Relaxed structures: NbSe2

A uniaxial stress strained NbSe2 along [11-20]. Positive strain is tensile. The atoms and the rest of the lattice relaxed, so that the only stress is the imposed one.

NbSe2 (R3m), relaxed in optB88-vdW (CP2K):
{"group": "R3m", "cell": {"a": 3.494, "c": 19.446}, "sites": [["Nb", "3a", 0, 0, 0.0009], ["Se", "3a", 0, 0, 0.5808], ["Se", "3a", 0, 0, 0.754]]}

NbSe2 (R3m), -0.5% uniaxial strain along [11-20], relaxed in r2SCAN+D3(BJ) (our DFT code):
{"group": "Cm", "cell": {"a": 6.0, "b": 3.441, "c": 6.689, "beta": 107.28}, "sites": [["Nb", "2a", 0.4995, 0.5, 0.9972], ["Se", "2a", 0.2461, 0, 0.7373], ["Se", "2a", 0.4187, 0, 0.2583]]}

NbSe2 (R3m), -0.5% uniaxial strain along [11-20], relaxed in rVV10 (our DFT code):
{"group": "Cm", "cell": {"a": 6.083, "b": 3.489, "c": 6.742, "beta": 107.4}, "sites": [["Nb", "2a", 0.4994, 0.5, 0.9972], ["Se", "2a", 0.2451, 0, 0.7343], ["Se", "2a", 0.4198, 0, 0.2614]]}

NbSe2 (R3m), -0.5% uniaxial strain along [11-20], relaxed in LDA (GPAW):
{"group": "Cm", "cell": {"a": 5.877, "b": 3.371, "c": 6.451, "beta": 107.59}, "sites": [["Nb", "2a", 0.4994, 0.5, 0.997], ["Se", "2a", 0.2427, 0, 0.7273], ["Se", "2a", 0.4223, 0, 0.2686]]}

NbSe2 (R3m), -0.5% uniaxial strain along [11-20], relaxed in optB88-vdW (CP2K):
{"group": "Cm", "cell": {"a": 6.062, "b": 3.476, "c": 6.79, "beta": 107.18}, "sites": [["Nb", "2a", 0.4995, 0.5, 0.9973], ["Se", "2a", 0.2464, 0, 0.7379], ["Se", "2a", 0.4184, 0, 0.2578]]}

NbSe2 (R3m), -1% uniaxial strain along [11-20], relaxed in r2SCAN+D3(BJ) (our DFT code):
{"group": "Cm", "cell": {"a": 6.01, "b": 3.424, "c": 6.691, "beta": 107.19}, "sites": [["Nb", "2a", 0.4998, 0.5, 0.9972], ["Se", "2a", 0.2465, 0, 0.7372], ["Se", "2a", 0.418, 0, 0.2584]]}

NbSe2 (R3m), -1% uniaxial strain along [11-20], relaxed in rVV10 (our DFT code):
{"group": "Cm", "cell": {"a": 6.093, "b": 3.471, "c": 6.743, "beta": 107.27}, "sites": [["Nb", "2a", 0.4998, 0.5, 0.9972], ["Se", "2a", 0.2456, 0, 0.7342], ["Se", "2a", 0.4189, 0, 0.2615]]}

NbSe2 (R3m), -1% uniaxial strain along [11-20], relaxed in LDA (GPAW):
{"group": "Cm", "cell": {"a": 5.886, "b": 3.354, "c": 6.452, "beta": 107.49}, "sites": [["Nb", "2a", 0.4997, 0.5, 0.997], ["Se", "2a", 0.243, 0, 0.7271], ["Se", "2a", 0.4216, 0, 0.2688]]}

NbSe2 (R3m), -1% uniaxial strain along [11-20], relaxed in optB88-vdW (CP2K):
{"group": "Cm", "cell": {"a": 6.072, "b": 3.459, "c": 6.792, "beta": 107.06}, "sites": [["Nb", "2a", 0.4998, 0.5, 0.9973], ["Se", "2a", 0.2469, 0, 0.7378], ["Se", "2a", 0.4176, 0, 0.2578]]}

NbSe2 (R3m), -1.5% uniaxial strain along [11-20], relaxed in r2SCAN+D3(BJ) (our DFT code):
{"group": "Cm", "cell": {"a": 6.02, "b": 3.407, "c": 6.692, "beta": 107.1}, "sites": [["Nb", "2a", 0.0002, 0, 0.9973], ["Se", "2a", 0.2468, 0, 0.7371], ["Se", "2a", 0.4173, 0, 0.2585]]}

NbSe2 (R3m), -1.5% uniaxial strain along [11-20], relaxed in rVV10 (our DFT code):
{"group": "Cm", "cell": {"a": 6.103, "b": 3.454, "c": 6.746, "beta": 107.17}, "sites": [["Nb", "2a", 0.0001, 0, 0.9972], ["Se", "2a", 0.246, 0, 0.7341], ["Se", "2a", 0.4182, 0, 0.2616]]}

NbSe2 (R3m), -1.5% uniaxial strain along [11-20], relaxed in LDA (GPAW):
{"group": "Cm", "cell": {"a": 5.894, "b": 3.337, "c": 6.455, "beta": 107.42}, "sites": [["Nb", "2a", 0.0001, 0, 0.997], ["Se", "2a", 0.2432, 0, 0.727], ["Se", "2a", 0.421, 0, 0.2689]]}

NbSe2 (R3m), -1.5% uniaxial strain along [11-20], relaxed in HSE06+D3(BJ) (our DFT code):
{"group": "Cm", "cell": {"a": 5.888, "b": 3.335, "c": 6.416, "beta": 107.52}, "sites": [["Nb", "2a", 0, 0, 0.997], ["Se", "2a", 0.2425, 0, 0.725], ["Se", "2a", 0.4218, 0, 0.2709]]}

NbSe2 (R3m), -1.5% uniaxial strain along [11-20], relaxed in optB88-vdW (CP2K):
{"group": "Cm", "cell": {"a": 6.082, "b": 3.441, "c": 6.793, "beta": 106.95}, "sites": [["Nb", "2a", 0.0002, 0, 0.9973], ["Se", "2a", 0.2473, 0, 0.7377], ["Se", "2a", 0.4168, 0, 0.2579]]}

NbSe2 (R3m), -1.5% uniaxial strain along [11-20], other dimensions held, relaxed in r2SCAN+D3(BJ) (our DFT code):
{"group": "Cm", "cell": {"a": 5.99, "b": 3.407, "c": 6.689, "beta": 107.37}, "sites": [["Nb", "2a", 0.4999, 0.5, 0.9972], ["Se", "2a", 0.2451, 0, 0.7363], ["Se", "2a", 0.4193, 0, 0.2594]]}

NbSe2 (R3m), -1.5% uniaxial strain along [11-20], other dimensions held, relaxed in rVV10 (our DFT code):
{"group": "Cm", "cell": {"a": 6.073, "b": 3.454, "c": 6.739, "beta": 107.48}, "sites": [["Nb", "2a", 0.4999, 0.5, 0.9972], ["Se", "2a", 0.244, 0, 0.7331], ["Se", "2a", 0.4204, 0, 0.2626]]}

NbSe2 (R3m), -1.5% uniaxial strain along [11-20], other dimensions held, relaxed in LDA (GPAW):
{"group": "Cm", "cell": {"a": 5.868, "b": 3.337, "c": 6.45, "beta": 107.65}, "sites": [["Nb", "2a", 0.4998, 0.5, 0.997], ["Se", "2a", 0.2416, 0, 0.726], ["Se", "2a", 0.4228, 0, 0.2698]]}

NbSe2 (R3m), -1.5% uniaxial strain along [11-20], other dimensions held, relaxed in optB88-vdW (CP2K):
{"group": "Cm", "cell": {"a": 6.051, "b": 3.441, "c": 6.789, "beta": 107.29}, "sites": [["Nb", "2a", 0.4999, 0.5, 0.9973], ["Se", "2a", 0.2452, 0, 0.7367], ["Se", "2a", 0.4191, 0, 0.2589]]}
